Relaxed structures: PtNi3Si4

Films of PtNi3Si4 were cut with (001) or (010) faces. Each has the bulk's composition, and bare surfaces. Indices refer to the conventional cell of the ordered crystal (P21/m). The in-plane lattice was held at the bulk's, and all atoms relaxed.

PtNi3Si4 (P21/m), relaxed in r2SCAN+rVV10:
{"group": "P2_1/m", "cell": {"a": 5.227, "b": 3.396, "c": 11.382, "beta": 90.25}, "sites": [["Ni", "2e", 0.0017, 0.25, 0.1611], ["Ni", "2e", 0.0122, 0.25, 0.6506], ["Ni", "2e", 0.492, 0.75, 0.41], ["Pt", "2e", 0.4996, 0.75, 0.8974], ["Si", "2e", 0.1602, 0.25, 0.9579], ["Si", "2e", 0.1781, 0.25, 0.4585], ["Si", "2e", 0.31, 0.75, 0.2234], ["Si", "2e", 0.3137, 0.75, 0.6953]]}

The (001) surface of PtNi3Si4 (P21/m), 11.3 Å film, relaxed in r2SCAN:
16
Lattice="5.2403 0 0 0 3.4014 0 0 0 23.3306" pbc="T T F"
Si 4.459 2.551 6.665
Pt 2.72 0.85 7.205
Ni 0.039 0.85 7.915
Si 1.578 2.551 8.429
Si 3.599 0.85 9.47
Ni 5.173 2.551 9.971
Ni 2.557 2.551 10.622
Si 0.917 0.85 11.191
Si 4.269 2.551 12.14
Ni 2.628 0.85 12.708
Ni 0.013 0.85 13.359
Si 1.586 2.551 13.861
Si 3.607 0.85 14.901
Ni 5.147 2.551 15.416
Pt 2.465 2.551 16.126
Si 0.726 0.85 16.666

The (001) surface of PtNi3Si4 (P21/m), 11.3 Å film, relaxed in PBEsol:
16
Lattice="5.2274 0 0 0 3.4031 0 0 0 23.3306" pbc="T T F"
Si 4.441 2.552 6.728
Pt 2.714 0.851 7.22
Ni 0.052 0.851 7.953
Si 1.585 2.552 8.456
Si 3.587 0.851 9.5
Ni 5.148 2.552 9.975
Ni 2.54 2.552 10.643
Si 0.915 0.851 11.178
Si 4.258 2.552 12.152
Ni 2.632 0.851 12.688
Ni 0.025 0.851 13.355
Si 1.586 2.552 13.831
Si 3.587 0.851 14.874
Ni 5.121 2.552 15.377
Pt 2.459 2.552 16.11
Si 0.732 0.851 16.602

The (001) surface of PtNi3Si4 (P21/m), 11.3 Å film, relaxed in r2SCAN+rVV10:
16
Lattice="5.2276 0 0 0 3.3964 0 0 0 23.3306" pbc="T T F"
Si 4.454 2.547 6.669
Pt 2.713 0.849 7.211
Ni 0.04 0.849 7.926
Si 1.577 2.547 8.439
Si 3.588 0.849 9.476
Ni 5.158 2.547 9.974
Ni 2.549 2.547 10.628
Si 0.913 0.849 11.189
Si 4.26 2.547 12.141
Ni 2.624 0.849 12.702
Ni 0.015 0.849 13.356
Si 1.585 2.547 13.855
Si 3.596 0.849 14.891
Ni 5.133 2.547 15.405
Pt 2.46 2.547 16.119
Si 0.719 0.849 16.661

The (010) surface of PtNi3Si4 (P21/m), 8.5 Å film, relaxed in r2SCAN:
40
Lattice="11.4178 0.0027 0 -0.0241 5.2402 0 0 0 19.8308" pbc="T T F"
Si 11.397 0.938 6.497
Pt 1.533 2.735 6.53
Si 3.844 3.537 6.646
Si 8.452 3.618 6.589
Ni 2.268 0.065 6.722
Ni 7.089 0.094 6.689
Si 4.88 0.825 6.699
Ni 6.307 2.684 6.751
Ni 9.635 0.02 8.031
Pt 10.21 2.648 7.974
Si 0.512 4.351 8.006
Si 7.936 1.623 8.078
Si 2.507 1.629 8.314
Si 6.104 4.275 8.359
Ni 4.613 2.559 8.589
Ni 3.94 5.179 8.601
Ni 1.63 0.002 9.915
Ni 7.6 0.07 9.915
Si 10.763 0.813 9.915
Si 5.485 0.919 9.915
Pt 0.934 2.615 9.915
Ni 6.908 2.665 9.915
Si 3.132 3.538 9.915
Si 9.06 3.612 9.915
Ni 4.613 2.559 11.241
Ni 3.94 5.179 11.23
Si 2.507 1.629 11.517
Si 6.104 4.275 11.472
Ni 9.635 0.02 11.8
Si 7.936 1.623 11.753
Si 0.512 4.351 11.825
Pt 10.21 2.648 11.857
Ni 2.268 0.065 13.109
Ni 7.089 0.094 13.142
Si 4.88 0.825 13.132
Ni 6.307 2.684 13.08
Si 3.844 3.537 13.185
Si 8.452 3.618 13.242
Si 11.397 0.938 13.334
Pt 1.533 2.735 13.3

The (010) surface of PtNi3Si4 (P21/m), 8.5 Å film, relaxed in PBEsol:
40
Lattice="11.3363 -0.0012 0 -0.0257 5.2273 0 0 0 19.8308" pbc="T T F"
Si 11.32 0.93 6.507
Pt 1.542 2.725 6.525
Si 3.846 3.509 6.637
Si 8.375 3.629 6.602
Ni 2.313 0.068 6.691
Ni 6.983 0.105 6.652
Si 4.776 0.85 6.675
Ni 6.234 2.683 6.732
Ni 9.558 0.013 7.999
Pt 10.144 2.634 7.951
Si 0.538 4.335 8
Si 7.857 1.605 8.061
Si 2.474 1.608 8.331
Si 6.086 4.258 8.369
Ni 4.587 2.545 8.605
Ni 3.918 5.154 8.612
Ni 1.608 0.006 9.915
Ni 7.596 0.082 9.915
Si 10.639 0.802 9.915
Si 5.469 0.913 9.915
Pt 0.889 2.614 9.915
Ni 6.878 2.662 9.915
Si 3.094 3.527 9.915
Si 9.03 3.59 9.915
Ni 4.587 2.545 11.226
Ni 3.918 5.154 11.219
Si 2.474 1.608 11.5
Si 6.086 4.258 11.461
Ni 9.558 0.013 11.832
Si 7.857 1.605 11.77
Si 0.538 4.335 11.831
Pt 10.144 2.634 11.88
Ni 2.313 0.068 13.139
Ni 6.234 2.683 13.099
Ni 6.983 0.105 13.179
Si 4.776 0.85 13.156
Si 3.846 3.509 13.193
Si 8.375 3.629 13.229
Si 11.32 0.93 13.324
Pt 1.542 2.725 13.306

The (010) surface of PtNi3Si4 (P21/m), 8.5 Å film, relaxed in r2SCAN+rVV10:
40
Lattice="11.3837 0.0016 0 -0.0245 5.2276 0 0 0 19.8308" pbc="T T F"
Si 11.354 0.93 6.488
Pt 1.523 2.728 6.538
Si 3.834 3.521 6.642
Si 8.431 3.608 6.578
Ni 2.271 0.065 6.718
Ni 7.064 0.096 6.682
Si 4.853 0.826 6.69
Ni 6.285 2.678 6.746
Ni 9.605 0.017 8.033
Pt 10.18 2.639 7.977
Si 0.512 4.346 8.012
Si 7.909 1.62 8.078
Si 2.497 1.623 8.317
Si 6.094 4.265 8.358
Ni 4.602 2.551 8.591
Ni 3.931 5.164 8.602
Ni 1.628 0.005 9.915
Ni 7.586 0.073 9.915
Si 10.726 0.81 9.915
Si 5.472 0.915 9.915
Pt 0.928 2.612 9.915
Ni 6.887 2.662 9.915
Si 3.124 3.528 9.915
Si 9.037 3.6 9.915
Ni 4.602 2.551 11.24
Ni 3.931 5.164 11.229
Si 2.497 1.623 11.514
Si 6.094 4.265 11.473
Ni 9.605 0.017 11.798
Si 7.909 1.62 11.753
Si 0.512 4.346 11.819
Pt 10.18 2.639 11.854
Ni 2.271 0.065 13.113
Ni 7.064 0.096 13.148
Si 4.853 0.826 13.14
Ni 6.285 2.678 13.085
Si 3.834 3.521 13.189
Si 11.354 0.93 13.342
Pt 1.523 2.728 13.293
Si 8.431 3.608 13.252
